RbZnCoF6 (Imma)

The starting structure is that of CsZnFeF6 (Imma), with Fe replaced by Co, and Cs replaced by Rb.

VASP relaxed the atoms and the lattice in PBE+U, with PBE PAW potentials (F, Co, Zn, Rb_sv), a 520 eV cutoff, Gaussian smearing of 0.05 eV, U = 3.32 eV on Co d and 4×4×4 k-points along the computed cell's own vectors. r2SCAN was run once at that geometry, with no U, from the same starting spins. The spins are collinear and spin–orbit coupling is left out, so no moment has an orbital part. An atom's moment is the part within a sphere round it, so the atoms' moments needn't add up to the cell's. In a test, such moments on V to Ni lay typically 0.2 to 0.4 μB from measured ordered moments. In a test, a search of spin orders like the one below ended with antiparallel spins for three in four known antiferromagnets, and with parallel ones for seven in eight ferromagnets.

Computing times, on virtual CPUs of a shared Intel Xeon server
Method | k-points | Work | Runs | Total CPU time
PBE+U (VASP) | 4×4×4 | 1 cell of 18 atoms, relaxed | 14 | 8.1 h
r2SCAN (VASP) | 4×4×4 | 1 cell of 18 atoms, fixed geometry | 1 | 8.4 h
A total includes any relaxation, mostly from another method's geometry, and further runs for band edges, spin states, other properties or references, whose cells and meshes can differ.

The PBE+U formation energy is against the pure elements, each relaxed by the same method but with no U on Co. It includes the fitted corrections of Wang et al. (2021) that the Materials Project uses: −0.462 eV for each F and −1.638 eV for each Co. In a test on known compounds, such values lay typically 0.05 eV per atom from measured enthalpies, and over 0.18 in one case of ten. It doesn't show whether the crystal is stable against other compounds.

Net spin moment of the 18-atom cell: PBE+U gives 0.00 μB, r2SCAN gives 0.00 μB
Formation energy: PBE+U gives −2.577 eV/atom
Volume: PBE+U gives 15.77 Å³ per atom

In PBE+U the state given has antiparallel spins that cancel, and a gap at the computed k-points. Its spins started with sizes of 4 μB on Co. The crystal was first relaxed from a start with parallel spins, and one other pattern of signs was then tried at that geometry. That lay 52 meV per atom of Co below the first state, so it was relaxed in its turn and is the one given. The first had parallel spins, with a net moment of 8.00 μB for this cell. An order that wasn't tried may lie lower. The same was done from low starting moments on Co, which ended 45 meV per atom higher, with no moment on Co. The relaxation kept the symmetry of the atoms and their starting spins. Any distortions of under 0.02 Å were then averaged out.

The crystal is orthorhombic (Imma). Its 18-atom cell in JSON:
{"lattice_angstrom": [[-3.6188, 3.743, 5.2406], [3.6188, -3.743, 5.2406], [3.6188, 3.743, -5.2406]], "species": ["F", "F", "F", "F", "F", "F", "F", "F", "F", "F", "F", "F", "Co", "Co", "Zn", "Zn", "Rb", "Rb"], "fractional": [[0.8047, 0.0547, 0.75], [0.4181, 0.6681, 0.75], [0.8327, 0.6892, 0.7719], [0.4172, 0.0608, 0.7281], [0.8327, 0.0608, 0.1436], [0.4172, 0.6892, 0.3564], [0.1953, 0.9453, 0.25], [0.5819, 0.3319, 0.25], [0.1673, 0.3108, 0.2281], [0.5828, 0.9392, 0.2719], [0.1673, 0.9392, 0.8564], [0.5828, 0.3108, 0.6436], [0.5, 0.0, 0.5], [0.0, 0.0, 0.0], [0.5, 0.0, 0.0], [0.5, 0.5, 0.5], [0.8684, 0.6184, 0.25], [0.1316, 0.3816, 0.75]]}

Spin moments in μB, in the same order of atoms:
PBE+U: 0.00 0.00 −0.11 0.11 −0.11 0.11 0.00 0.00 −0.11 0.11 −0.11 0.11 3.24 −3.24 0.00 0.00 0.00 0.00
r2SCAN: 0.00 0.00 −0.12 0.12 −0.12 0.12 0.00 0.00 −0.12 0.12 −0.12 0.12 3.21 −3.21 0.00 0.00 0.00 0.00